Relaxed structures: HfZrSe4

Sheets with different numbers of (100) layers were taken from layered HfZrSe4, stacked as in the bulk. Indices refer to the conventional cell of the ordered crystal (C2/m). On the hexagonal axes of the simpler crystal in which Zr and Hf aren't told apart, (100) is of the type {0001}. Each sheet stands free in vacuum, and its atoms and in-plane lattice relaxed.

A sheet of HfZrSe4 (C2/m), 1 layer, relaxed in PBE+D3(BJ) (GPAW):
6
Lattice="6.4739 0 0 0 3.7456 0 0 0 16.1891" pbc="T T F"
Se 2.147 0 6.503
Se 5.408 1.873 6.507
Hf 0 0 8.095
Zr 3.237 1.873 8.095
Se 4.327 0 9.686
Se 1.066 1.873 9.682

A sheet of HfZrSe4 (C2/m), 2 layers, relaxed in PBE+D3(BJ) (GPAW):
12
Lattice="6.4595 0 0 0 3.7374 0 0 0 22.2462" pbc="T T F"
Se 2.144 0 6.49
Se 5.394 1.869 6.493
Hf -0.001 0 8.081
Zr 3.228 1.869 8.089
Se 4.318 0 9.677
Se 1.062 1.869 9.672
Se 2.165 0 12.574
Se 5.368 1.869 12.57
Zr 6.458 0 14.157
Hf 3.227 1.869 14.165
Se 4.292 0 15.753
Se 1.083 1.869 15.756
